Relaxed structures: TaWMo2S8

In TaWMo2S8, every Ta atom was replaced by V, Nb or Re. Each began in the structure of TaWMo2S8, and the atoms and the lattice relaxed within its symmetry.

VWMo2S8 (P-6m2), held on the lattice of TaWMo2S8, spin-polarized, relaxed in PBE+D3(BJ) (GPAW):
{"group": "P-6m2", "cell": {"a": 3.189, "c": 24.089}, "sites": [["Mo", "2h", "1/3", "2/3", 0.2525], ["S", "2g", 0, 0, 0.188], ["S", "2g", 0, 0, 0.317], ["S", "2h", "1/3", "2/3", 0.0649], ["S", "2h", "1/3", "2/3", 0.4386], ["V", "1b", 0, 0, 0.5], ["W", "1a", 0, 0, 0]]}
